Monoclinic Rh5Ni4 from first principles

Rh5Ni4 was derived from Pt5Ni4 (C2/m) by replacing Pt by Rh.

PBEsol: plane-wave DFT (VASP), gave the structure
PET-OMat-S: machine-learned potential, relaxed for itself

Computing times, on virtual CPUs of a shared Intel Xeon server
Method | k-points | One run
PBEsol (VASP) | 9×9×4 | not given
PET-OMat-S | n/a | under 1 s on 1 CPU
PBEsol+DMFT (w2dynamics) | 10×10×10 | 20 min on 16 CPUs
One run is the wall time to compute the 9-atom cell from scratch, at fixed geometry with those k-points, plus any analysis of its bands, orbitals and charges, which differs between methods. DMFT's k-points and times are for primitive cells, which can have fewer atoms, and one run covers its bands and all the iterations of its loop.

In a related crystal, the spin moment per atom still moved on a denser k-mesh. The density of states is a broadened average over interpolated bands, and can be 20% or more from the value at the Fermi level itself. Bulk Rh5Ni4 was computed with parallel spins. At its relaxed geometry under PBEsol, one antiparallel start ends within 15 meV per magnetic atom, so the true order is left open.

{"space_group": "C2/m (No. 12)", "abc_angstrom": [8.182, 3.627, 7.818], "angles": [90, 108.61, 90], "sites": [["Ni", "4i", 0.3332, 0, 0.1106], ["Ni", "4i", 0.335, 0, 0.4467], ["Rh", "2a", 0, 0, 0], ["Rh", "4i", 0.0026, 0, 0.336], ["Rh", "4i", 0.6717, 0, 0.2247]]}

At 0 K, PET-OMat-S finds no imaginary vibration in a supercell of 72 atoms. In PBEsol it is unstable against its elements.

Property | PBEsol | PET-OMat-S
Formation energy (eV/atom) | 0.046 | 0.038
Spin moment per atom (μB) | 0.25 | n/a
Volume per atom (Å³) | 12.22 | 12.71
Bulk modulus (GPa) | n/a | 213
Density of states at E_F (states/eV per atom) | 1.75 | n/a

It has no band gap in PBEsol, and the states at the Fermi level are mainly Rh d and Ni d. Dynamical mean-field theory (PBEsol+DMFT in w2dynamics; U = 8.5 eV and J = 0.93 eV on Ni d; U = 4.5 eV and J = 0.67 eV on Rh d) describes the paramagnet at 600 K. Such results depend on U and J. The paramagnet is a Fermi liquid. It has a mass enhancement of 1.5 and no large unscreened d moment.